Y2In2Sc4Al3GaN12 (C2)

This crystal was built from YScAlN3 (Imm2; itself made from ScN by substitution) by replacing 50% of the Y by In in an ordered pattern, then replacing 25% of the Al by Ga in an ordered pattern.

Structure relaxed by PBE in the program VASP. Also run on that structure: the hybrid B3LYP (VASP). Relaxed separately: the machine-learned potential MACE-MPA-0.

Computing times, on virtual CPUs of a shared server
Method | k-points | One run
PBE (VASP) | 4×3×3 | 4.7 min on 2 CPUs
B3LYP (VASP) | 2×2×2 | 5.8 min on 16 CPUs
MACE-MPA-0 | n/a | 1.4 s on 1 CPU
One run is the wall time to compute the 24-atom cell from scratch, at fixed geometry with those k-points, plus any analysis of its bands, orbitals and charges, which differs between methods.

Method | Band gap (eV) | Formation energy (eV/atom) | Volume per atom (Å³) | Harmonic-mean hole mass (m_e)
PBE | 1.63 | −1.039 | 11.56 | 0.48
B3LYP | 3.25 | n/a | n/a | n/a
MACE-MPA-0 | n/a | −1.102 | 11.52 | n/a

In PBE the gap is indirect; the valence edge is mainly N p; the conduction edge is mainly Sc d and Y d.

At 0 K, MACE-MPA-0 finds it unstable, with imaginary vibration in a supercell of 48 atoms (down to 27i cm⁻¹).

data_Y2In2Sc4Al3GaN12
_symmetry_space_group_name_H-M 'C2'
_symmetry_Int_Tables_number 5
_cell_length_a 10.506
_cell_length_b 9.534
_cell_length_c 5.597
_cell_angle_alpha 90
_cell_angle_beta 98.3
_cell_angle_gamma 90
loop_
_atom_site_label
_atom_site_fract_x
_atom_site_fract_y
_atom_site_fract_z
N1 0.3747 0.3125 0.1253
N2 0.1241 0.3125 0.3724
N3 0.1196 0.1768 0.8554
N4 0.3673 0.176 0.603
N5 0.1258 0.0101 0.3702
N6 0.3729 0.0101 0.1315
Ga1 0 0.6715 0
Al1 0 0.1724 0.5
Al2 0.2546 0.1668 0.2707
Sc1 0.2486 0.3319 0.7477
Sc2 0 0.3262 0
Sc3 0 0.8316 0.5
In1 0 0.0049 0
In2 0 0.4999 0.5
Y1 0.2501 0.4998 0.2469